Relaxed structures: HfGeSe4

In HfGeSe4, a fraction x of the Hf atoms was replaced by Ti. Every composition used one cell of 12 atoms with 2 of these sites, and the atoms and the lattice relaxed.

HfTiGe2Se8 (I-4), relaxed in PBEsol (VASP):
{"group": "I-4", "cell": {"a": 6.187, "c": 13.557}, "sites": [["Ge", "2b", 0, 0, 0.5], ["Ge", "2d", 0, 0.5, 0.75], ["Hf", "2a", 0, 0, 0], ["Se", "8g", 0.1903, 0.2782, 0.4055], ["Se", "8g", 0.1951, 0.7863, 0.84], ["Ti", "2c", 0, 0.5, 0.25]]}

TiGeSe4 (I41/a), relaxed in PBEsol (VASP):
{"group": "I4_1/a", "origin": 2, "cell": {"a": 6.144, "c": 13.327}, "sites": [["Ge", "4a", 0, 0.25, 0.125], ["Se", "16f", 0.1953, 0.0354, 0.7824], ["Ti", "4b", 0, 0.25, 0.625]]}
